La4NiIn3 (Pmm2)

This crystal was built from La4NiGa3 (Pmm2) by replacing Ga by In.

r2SCAN: meta-GGA DFT (our DFT code), gave the structure
HSE06: hybrid DFT (our DFT code), relaxed for itself
PBEsol: plane-wave DFT (our DFT code), relaxed for itself
PET-OMat-S: machine-learned potential, relaxed for itself

Computing times, on virtual CPUs of a shared AMD EPYC server
Method | k-points | One run
r2SCAN (our DFT code) | 9×8×4 | 3.1 min on 1 CPU
PBEsol (our DFT code) | 9×8×4 | 1.8 min on 1 CPU
r2SCAN+rVV10 (our DFT code) | 9×8×4 | 1.9 min on 1 CPU
HSE06 (our DFT code) | 7×7×3 | 2.7 min on 6 CPUs
PET-OMat-S | n/a | under 1 s on 1 CPU
PBEsol+DMFT (w2dynamics) | 8×8×4 | not given
One run is the wall time to compute the 8-atom cell from scratch, at fixed geometry with those k-points, plus any analysis of its bands, orbitals and charges, which differs between methods. DMFT's k-points and times are for primitive cells, which can have fewer atoms, and one run covers its bands and all the iterations of its loop.

The properties listed below are for a state with no moment on Ni. HSE06 tends to make a metal's bands too wide and its moments too large, so a GGA is often nearer to measurement. The density of states is a broadened average over interpolated bands, and can be 20% or more from the value at the Fermi level itself.

The crystal is orthorhombic (Pmm2). Its primitive cell in POSCAR format:
La4NiIn3
1.0
4.6224 0 0
0 4.7153 0
0 0 11.147
Ni In La
1 3 4
Direct
0 0 0.2621
0 0.5 0.7528
0.5 0 0.3894
0.5 0.5 0.9121
0 0 0.0197
0 0.5 0.4411
0.5 0 0.6881
0.5 0.5 0.1938

At 0 K, r2SCAN finds it unstable, with imaginary vibration at the zone centre (down to 31i cm⁻¹).

Method | Formation energy (eV/atom) | Volume per atom (Å³) | Density of states at E_F (states/eV per atom) | Highest phonon at Γ (cm⁻¹)
r2SCAN | −0.482 | 30.37 | 0.91 | 156
HSE06 | −0.481 | 30.39 | 0.62 | n/a
PBEsol | −0.374 | 28.91 | 0.98 | n/a
PET-OMat-S | −0.396 | 30.47 | n/a | 156

It has no band gap in r2SCAN, and the states at the Fermi level are mainly La d and In p. It has none in HSE06 either. PBEsol in the program GPAW has no result, as it didn't converge within the allowed steps. Dynamical mean-field theory (PBEsol+DMFT in w2dynamics; U = 8.5 eV and J = 0.93 eV on Ni d; no 4f states) describes the paramagnet at 600 K. Such results depend on U and J. The paramagnet is a Fermi liquid. It has a mass enhancement of 1.0 and no large unscreened d moment.